Sr2LaTe3 (P-3m1)

The starting structure is a calculated one from the Open Quantum Materials Database.

Our DFT code relaxed the cell in r2SCAN, with our DFT code's soft PAW datasets, plane waves to 500 eV, Gaussian smearing of 0.1 eV. That geometry also served for the hybrid HSE06 (our DFT code). A copy was also relaxed with PBEsol (our DFT code) and the machine-learned potential PET-MAD-S 1.6.

Computing times, on virtual CPUs of a shared AMD EPYC server
Method | k-points | One run
r2SCAN (our DFT code) | 10×10×4 | 57 s on 1 CPU
r2SCAN (VASP) | 10×10×4 | not given
PBEsol (our DFT code) | 10×10×4 | 32 s on 1 CPU
r2SCAN+SOC (our DFT code) | 10×10×4 | 67 s on 2 CPUs
MVS (VASP) | 10×10×4 | not given
HSE06 (our DFT code) | 10×10×4 | 40 s on 12 CPUs
PET-MAD-S 1.6 | n/a | under 1 s on 1 CPU
One run is the wall time to compute the 6-atom cell from scratch, at fixed geometry with those k-points, plus any analysis of its bands, orbitals and charges, which differs between methods.

HSE06 tends to make a metal's bands too wide and its moments too large, so a GGA is often nearer to measurement. The density of states is a broadened average over interpolated bands, and can be 20% or more from the value at the Fermi level itself.

{"space_group": "P-3m1 (No. 164)", "abc_angstrom": [4.654, 4.654, 11.587], "angles": [90, 90, 120], "sites": [["Sr", "2d", 0.3333, 0.6667, 0.3322], ["Te", "1b", 0, 0, 0.5], ["Te", "2d", 0.6667, 0.3333, 0.1629], ["La", "1a", 0, 0, 0]]}

At 0 K, PBEsol finds no imaginary vibration at the zone centre, though PET-MAD-S 1.6 finds it unstable, with imaginary vibration in a supercell of 24 atoms (down to 48i cm⁻¹).

Property | r2SCAN | HSE06 | PBEsol | PET-MAD-S 1.6
Formation energy (eV/atom) | −1.945 | n/a | −1.670 | −1.960
Volume per atom (Å³) | 36.23 | n/a | 34.55 | 36.28
Bulk modulus (GPa) | n/a | n/a | 43 | 38
Density of states at E_F (states/eV per atom) | 0.35 | 0.28 | 0.35 | n/a
Shear modulus (GPa) | n/a | n/a | 24 | 17
Debye temperature from elasticity (K) | n/a | n/a | 211 | 179
Highest phonon at Γ (cm⁻¹) | n/a | n/a | 150 | 141

It has no band gap in r2SCAN. It has none in HSE06 either.